Relaxed structures: NaInS2

In NaInS2, a fraction x of the Na atoms was replaced by Ag. Every composition used one cell of 12 atoms with 3 of these sites, and the atoms and the lattice relaxed.

AgInS2 (C2/m), relaxed in PBEsol:
{"group": "C2/m", "cell": {"a": 6.511, "b": 3.76, "c": 6.631, "beta": 109.2}, "sites": [["Ag", "2d", 0, 0.5, 0.5], ["In", "2a", 0, 0, 0], ["S", "4i", 0.248, 0.5, 0.2412]]}
